Relaxed structures from a DFT study of Se on N's site in GaN (P63mc)

They can include metastable forms and reference structures, such as a clean host or a free molecule. Learned potentials proposed many of the starting structures, and made any amorphous part.

A periodic cell (Ga36N35Se, charge +1), relaxed in r2SCAN:
72
Lattice="9.5516 0 0 4.7758 8.2719 0 0 0 10.3689" pbc="T T T"
Ga 4.78 4.599 0.01
Ga 9.557 7.357 0.003
N 3.224 1.839 1.948
N 6.33 1.841 1.949
Se 9.555 1.839 1.9
N 7.938 4.627 1.948
N 11.166 4.628 1.948
N 6.385 7.317 1.948
N 12.721 7.317 1.948
N 4.777 4.595 1.958
N 9.553 7.353 1.958
Ga 4.777 0.918 2.592
Ga 3.189 3.679 2.595
Ga 6.363 3.679 2.596
Ga 4.777 6.427 2.596
Ga 7.962 6.435 2.592
Ga 11.144 6.434 2.592
Ga 1.851 0.769 2.721
Ga 7.705 0.771 2.721
Ga 9.552 3.975 2.721
N 4.783 0.92 4.541
N 3.191 3.681 4.542
N 6.372 3.682 4.543
N 4.782 6.436 4.543
N 7.969 6.44 4.541
N 11.148 6.441 4.541
N 1.628 0.905 4.615
N 7.938 0.907 4.613
N 9.557 3.717 4.615
Ga 9.558 1.843 5.175
Ga 3.22 1.861 5.209
Ga 6.345 1.861 5.21
Ga 4.78 4.599 5.191
Ga 7.934 4.617 5.21
Ga 11.18 4.617 5.209
Ga 6.372 7.322 5.211
Ga 12.743 7.323 5.21
Ga 9.558 7.358 5.194
N 9.553 1.839 7.141
N 3.205 1.851 7.138
N 6.348 1.852 7.139
N 4.776 4.595 7.144
N 7.938 4.608 7.139
N 11.166 4.607 7.139
N 6.368 7.327 7.14
N 12.738 7.328 7.14
N 9.553 7.353 7.143
Ga 1.63 0.897 7.703
Ga 7.924 0.898 7.704
Ga 9.552 3.721 7.703
Ga 4.777 0.917 7.792
Ga 3.19 3.68 7.794
Ga 6.362 3.681 7.794
Ga 4.777 6.426 7.794
Ga 7.964 6.436 7.792
Ga 11.142 6.436 7.792
N 1.639 0.898 9.649
N 9.556 3.73 9.648
N 4.783 0.919 9.737
N 7.928 0.901 9.65
N 3.187 3.678 9.745
N 6.375 3.679 9.745
N 4.781 6.439 9.745
N 7.968 6.439 9.737
N 11.147 6.44 9.737
Ga 9.56 1.845 9.935
Ga 3.19 1.837 10.358
Ga 6.374 1.838 10.358
Ga 7.968 4.601 10.357
Ga 11.145 4.602 10.357
Ga 6.376 7.358 10.357
Ga 12.738 7.36 10.358

A periodic cell (Ga70N69Se, charge +1), relaxed in r2SCAN:
140
Lattice="9.5516 5.5146 -5.1844 3.1839 11.0292 5.1844 11.1435 -2.7573 5.1844" pbc="T T T"
Se 9.549 7.352 -3.269
N 7.914 4.531 -3.235
N 11.18 4.536 -3.235
Ga 6.327 3.615 -2.589
Ga 9.549 3.674 -2.584
Ga 7.666 6.265 -2.47
Ga 11.432 6.267 -2.469
N 1.637 0.895 -0.718
N 6.358 3.666 -0.636
N 9.548 3.681 -0.637
N 12.739 3.673 -0.649
N 15.915 3.672 -0.644
N 7.922 6.411 -0.581
N 11.182 6.411 -0.579
N 14.342 6.432 -0.634
N 9.553 9.234 -0.579
N 12.734 9.189 -0.629
N 11.15 11.959 -0.634
Ga 3.194 1.832 -0.007
Ga 6.371 1.829 0.005
Ga 9.546 1.836 -0.018
Ga 12.746 1.838 -0.016
Ga 4.769 4.591 0.008
Ga 7.951 4.563 0.036
Ga 11.147 4.562 0.032
Ga 14.325 4.592 -0.002
Ga 17.504 4.588 -0.012
Ga 6.336 7.36 0.036
Ga 9.552 7.353 -0.023
Ga 12.767 7.363 0.037
Ga 15.931 7.354 0.009
Ga 7.933 10.129 0.032
Ga 11.169 10.131 0.038
Ga 14.331 10.111 0.007
Ga 12.743 12.876 0.008
N 9.546 1.851 1.929
N 12.753 1.852 1.931
N 14.291 4.603 1.946
N 17.432 4.589 1.949
N 9.551 7.353 1.929
N 19.07 7.414 1.949
N 17.493 10.128 1.943
N 9.54 12.832 1.946
N 15.926 12.843 1.942
N 4.783 -0.923 1.952
N 3.261 1.834 1.954
N 6.404 1.842 1.954
N 15.91 1.833 1.957
N 4.772 4.593 1.959
N 7.951 4.591 1.971
N 11.129 4.587 1.967
N 1.627 4.664 1.955
N 6.36 7.347 1.971
N 12.74 7.357 1.973
N 15.924 7.353 1.959
N 7.945 10.102 1.967
N 11.149 10.112 1.973
N 14.324 10.108 1.957
N 12.738 12.871 1.959
Ga 11.149 0.966 2.516
Ga 4.847 0.913 2.598
Ga 7.981 0.915 2.589
Ga 14.32 0.915 2.59
Ga 3.188 3.678 2.607
Ga 6.363 3.674 2.603
Ga 9.54 3.676 2.602
Ga 12.72 3.681 2.598
Ga 15.846 3.671 2.596
Ga 4.772 6.43 2.603
Ga 7.963 6.436 2.584
Ga 11.139 6.433 2.582
Ga 14.33 6.434 2.592
Ga 17.508 6.433 2.6
Ga 6.362 9.18 2.601
Ga 9.549 9.187 2.582
Ga 12.739 9.193 2.603
Ga 15.917 9.195 2.59
Ga 19.075 9.248 2.586
Ga 7.955 11.933 2.598
Ga 14.33 11.944 2.59
Ga 11.145 11.95 2.592
Ga 17.516 11.951 2.583
Ga 15.954 14.653 2.586
Ga 20.695 6.767 2.716
N 9.509 -1.864 4.462
N 7.971 0.913 4.549
N 11.147 0.968 4.466
N 9.548 3.678 4.549
N 12.734 3.681 4.548
N 15.907 3.67 4.549
N 7.964 6.434 4.535
N 11.139 6.431 4.532
N 14.329 6.429 4.537
N 17.515 6.426 4.547
N 3.185 9.202 4.549
N 6.369 9.184 4.548
N 9.548 9.186 4.532
N 15.922 9.192 4.545
N 19.103 9.194 4.536
N 7.964 11.943 4.548
N 11.142 11.95 4.537
N 14.331 11.948 4.545
N 20.69 11.945 4.541
N 17.518 11.951 4.532
N 14.319 0.912 4.55
N 6.366 3.673 4.551
N 4.773 6.432 4.551
N 12.736 9.189 4.552
Ga 11.144 -0.92 4.764
Ga 9.555 1.846 5.175
Ga 12.736 1.849 5.178
Ga 7.955 4.602 5.178
Ga 11.139 4.601 5.181
Ga 14.322 4.601 5.189
Ga 6.372 7.344 5.178
Ga 12.732 7.341 5.161
Ga 15.915 7.348 5.167
Ga 9.554 7.353 5.176
Ga 4.785 10.107 5.175
Ga 7.963 10.103 5.181
Ga 11.133 10.111 5.161
Ga 14.326 10.109 5.176
Ga 17.517 10.119 5.168
Ga 20.692 10.109 5.183
Ga 19.101 12.866 5.185
Ga 22.278 12.864 5.173
N 11.144 4.604 7.136
N 14.349 4.625 7.139
N 12.735 7.335 7.11
N 15.928 7.341 7.114
N 9.553 7.354 7.128
N 11.127 10.118 7.11
N 14.331 10.112 7.147
N 17.532 10.118 7.115
Ga 12.698 9.17 7.694
Ga 15.962 9.172 7.701
Ga 12.766 3.741 7.783
Ga 11.141 6.44 7.773
Ga 14.335 6.454 7.773
Ga 9.556 9.185 7.772

A periodic cell (Ga36N35Se, charge +1), relaxed in HSE06:
72
Lattice="9.5516 0 0 4.7758 8.2719 0 0 0 10.3689" pbc="T T T"
Ga 4.782 4.599 0.012
Ga 9.557 7.357 -0.001
N 3.224 1.839 1.949
N 6.33 1.841 1.949
Se 9.554 1.84 1.883
N 7.939 4.627 1.947
N 11.165 4.628 1.948
N 6.385 7.317 1.947
N 12.72 7.317 1.948
N 4.776 4.595 1.961
N 9.552 7.352 1.958
Ga 4.777 0.918 2.594
Ga 3.19 3.679 2.599
Ga 6.363 3.679 2.599
Ga 4.776 6.428 2.599
Ga 7.961 6.434 2.592
Ga 11.145 6.434 2.593
Ga 1.861 0.763 2.725
Ga 7.694 0.765 2.726
Ga 9.552 3.986 2.725
N 4.782 0.921 4.543
N 3.191 3.681 4.546
N 6.372 3.681 4.546
N 4.782 6.436 4.547
N 7.969 6.44 4.542
N 11.147 6.44 4.543
N 1.631 0.903 4.615
N 7.934 0.905 4.615
N 9.557 3.719 4.615
Ga 9.558 1.843 5.17
Ga 3.22 1.86 5.213
Ga 6.344 1.86 5.213
Ga 4.781 4.599 5.193
Ga 7.935 4.617 5.213
Ga 11.179 4.617 5.213
Ga 6.373 7.322 5.213
Ga 12.742 7.322 5.213
Ga 9.558 7.357 5.194
N 9.553 1.838 7.136
N 3.207 1.851 7.142
N 6.347 1.851 7.142
N 4.776 4.595 7.146
N 7.938 4.608 7.142
N 11.167 4.608 7.142
N 6.368 7.327 7.142
N 12.737 7.327 7.142
N 9.553 7.353 7.142
Ga 1.63 0.897 7.7
Ga 7.924 0.898 7.702
Ga 9.552 3.72 7.699
Ga 4.777 0.914 7.79
Ga 3.192 3.681 7.793
Ga 6.361 3.681 7.792
Ga 4.777 6.426 7.793
Ga 7.966 6.437 7.789
Ga 11.14 6.437 7.79
N 1.639 0.9 9.646
N 7.927 0.901 9.648
N 9.557 3.729 9.646
N 4.783 0.921 9.736
N 3.188 3.68 9.746
N 6.375 3.68 9.744
N 4.782 6.439 9.745
N 7.968 6.44 9.735
N 11.148 6.44 9.736
Ga 9.559 1.844 9.922
Ga 3.191 1.838 10.356
Ga 6.373 1.839 10.356
Ga 7.968 4.602 10.354
Ga 11.146 4.603 10.355
Ga 6.376 7.359 10.354
Ga 12.738 7.359 10.355

A periodic cell (Ga36N35Se, net moment 1 μB), relaxed in HSE06:
72
Lattice="9.5516 0 0 4.7758 8.2719 0 0 0 10.3689" pbc="T T T"
Ga 4.781 4.599 0.011
N 3.228 1.842 1.948
N 6.327 1.844 1.947
Se 9.555 1.842 1.904
N 7.937 4.631 1.946
N 11.17 4.632 1.946
N 6.386 7.316 1.945
N 12.722 7.314 1.945
N 4.777 4.596 1.959
N 9.554 7.354 1.951
Ga 4.778 0.915 2.595
Ga 3.191 3.679 2.595
Ga 6.364 3.68 2.595
Ga 4.778 6.427 2.596
Ga 7.965 6.438 2.595
Ga 11.143 6.438 2.595
Ga 1.866 0.76 2.726
Ga 7.689 0.761 2.725
Ga 9.553 3.997 2.726
N 4.78 0.92 4.545
N 3.189 3.68 4.543
N 6.371 3.68 4.543
N 4.78 6.435 4.545
N 7.965 6.439 4.546
N 11.147 6.439 4.545
N 1.626 0.904 4.617
N 7.935 0.904 4.615
N 9.556 3.716 4.616
Ga 9.557 1.842 5.176
Ga 3.217 1.859 5.211
Ga 6.345 1.859 5.21
Ga 4.78 4.598 5.189
Ga 7.935 4.615 5.211
Ga 11.178 4.615 5.211
Ga 6.371 7.323 5.212
Ga 12.742 7.323 5.212
Ga 9.557 7.356 5.191
N 9.554 1.839 7.147
N 3.206 1.851 7.141
N 6.35 1.852 7.14
N 4.778 4.596 7.142
N 7.94 4.608 7.14
N 11.167 4.607 7.141
N 6.369 7.329 7.142
N 12.739 7.33 7.142
N 9.554 7.354 7.141
Ga 1.63 0.898 7.706
Ga 7.925 0.899 7.706
Ga 9.553 3.72 7.704
Ga 4.778 0.916 7.789
Ga 3.193 3.681 7.792
Ga 6.362 3.681 7.791
Ga 4.777 6.425 7.792
Ga 7.965 6.436 7.788
Ga 11.143 6.436 7.789
N 1.638 0.898 9.652
N 4.782 0.92 9.733
N 7.926 0.9 9.653
N 3.187 3.679 9.743
N 6.373 3.679 9.742
N 9.556 3.729 9.65
N 4.781 6.438 9.741
N 7.968 6.438 9.732
N 11.146 6.439 9.733
Ga 9.559 1.844 9.926
Ga 3.192 1.837 10.357
Ga 6.372 1.838 10.357
Ga 7.967 4.602 10.355
Ga 11.147 4.603 10.356
Ga 6.377 7.356 10.355
Ga 9.557 7.357 10.366
Ga 12.737 7.357 10.355

A periodic cell (Ga36N35Se, charge +1), relaxed in DD-RSH-CAM:
72
Lattice="9.5516 0 0 4.7758 8.2719 0 0 0 10.3689" pbc="T T T"
Ga 4.782 4.599 0.012
N 3.225 1.839 1.949
N 6.328 1.84 1.949
Se 9.553 1.84 1.881
N 7.938 4.628 1.947
N 11.165 4.629 1.949
N 6.386 7.317 1.948
N 12.719 7.316 1.949
N 4.776 4.595 1.961
N 9.552 7.352 1.959
Ga 4.777 0.919 2.593
Ga 3.19 3.679 2.598
Ga 6.363 3.68 2.599
Ga 4.777 6.428 2.599
Ga 7.961 6.434 2.592
Ga 11.145 6.434 2.592
Ga 1.867 0.76 2.729
Ga 7.688 0.761 2.729
Ga 9.552 3.993 2.728
N 4.782 0.921 4.543
N 3.191 3.682 4.547
N 6.373 3.682 4.547
N 4.782 6.436 4.547
N 7.969 6.44 4.543
N 11.147 6.44 4.543
N 1.632 0.903 4.619
N 7.933 0.904 4.618
N 9.557 3.72 4.618
Ga 9.558 1.843 5.171
Ga 3.22 1.86 5.214
Ga 6.344 1.86 5.213
Ga 4.781 4.599 5.192
Ga 7.935 4.618 5.213
Ga 11.18 4.617 5.213
Ga 6.373 7.321 5.213
Ga 12.742 7.322 5.213
Ga 9.558 7.357 5.194
N 9.552 1.838 7.138
N 3.207 1.851 7.143
N 6.346 1.851 7.142
N 4.776 4.595 7.146
N 7.937 4.608 7.142
N 11.167 4.608 7.142
N 6.368 7.326 7.142
N 12.737 7.327 7.142
N 9.553 7.353 7.142
Ga 1.631 0.897 7.698
Ga 7.923 0.897 7.7
Ga 9.552 3.721 7.697
Ga 4.777 0.914 7.79
Ga 3.192 3.681 7.793
Ga 6.361 3.681 7.792
Ga 4.777 6.426 7.792
Ga 7.966 6.437 7.789
Ga 11.14 6.437 7.789
N 1.64 0.9 9.644
N 7.926 0.901 9.646
N 9.558 3.73 9.643
N 4.783 0.92 9.737
N 3.188 3.68 9.746
N 6.375 3.68 9.745
N 4.782 6.439 9.745
N 7.968 6.44 9.736
N 11.148 6.44 9.736
Ga 9.559 1.844 9.909
Ga 3.191 1.838 10.355
Ga 6.373 1.839 10.355
Ga 7.968 4.602 10.353
Ga 11.146 4.603 10.354
Ga 6.377 7.359 10.353
Ga 9.557 7.357 10.368
Ga 12.738 7.359 10.355

A periodic cell (Ga36N35Se, net moment 1 μB), relaxed in DD-RSH-CAM:
72
Lattice="9.5516 0 0 4.7758 8.2719 0 0 0 10.3689" pbc="T T T"
Ga 4.781 4.599 0.011
N 3.228 1.842 1.948
N 6.327 1.843 1.948
Se 9.554 1.842 1.902
N 7.937 4.632 1.946
N 11.17 4.632 1.947
N 6.386 7.315 1.946
N 12.721 7.314 1.946
N 4.777 4.596 1.96
N 9.554 7.354 1.953
Ga 4.778 0.916 2.594
Ga 3.191 3.68 2.595
Ga 6.364 3.68 2.595
Ga 4.778 6.427 2.596
Ga 7.965 6.437 2.594
Ga 11.143 6.437 2.594
Ga 1.872 0.757 2.729
Ga 7.683 0.758 2.728
Ga 9.553 4.003 2.729
N 4.78 0.92 4.545
N 3.19 3.68 4.544
N 6.371 3.68 4.544
N 4.781 6.435 4.545
N 7.965 6.439 4.546
N 11.147 6.439 4.545
N 1.627 0.904 4.62
N 7.934 0.904 4.618
N 9.556 3.717 4.619
Ga 9.557 1.842 5.177
Ga 3.217 1.859 5.211
Ga 6.345 1.859 5.21
Ga 4.78 4.599 5.189
Ga 7.934 4.615 5.211
Ga 11.179 4.616 5.211
Ga 6.371 7.322 5.213
Ga 12.742 7.322 5.212
Ga 9.557 7.356 5.191
N 9.554 1.839 7.149
N 3.206 1.851 7.141
N 6.349 1.852 7.14
N 4.778 4.596 7.143
N 7.94 4.608 7.14
N 11.167 4.608 7.141
N 6.369 7.329 7.142
N 12.739 7.329 7.142
N 9.554 7.353 7.142
Ga 1.631 0.898 7.704
Ga 7.924 0.898 7.704
Ga 9.553 3.721 7.702
Ga 4.778 0.917 7.789
Ga 3.193 3.681 7.792
Ga 6.362 3.681 7.791
Ga 4.778 6.425 7.792
Ga 7.965 6.436 7.788
Ga 11.143 6.436 7.789
N 1.639 0.898 9.649
N 9.556 3.73 9.648
N 4.782 0.92 9.734
N 7.925 0.9 9.65
N 3.187 3.679 9.743
N 6.374 3.679 9.742
N 4.781 6.439 9.742
N 7.968 6.438 9.733
N 11.146 6.439 9.734
Ga 9.558 1.843 9.913
Ga 3.192 1.837 10.356
Ga 6.372 1.838 10.356
Ga 7.967 4.602 10.354
Ga 11.146 4.603 10.355
Ga 6.377 7.356 10.354
Ga 9.557 7.357 10.366
Ga 12.737 7.357 10.354
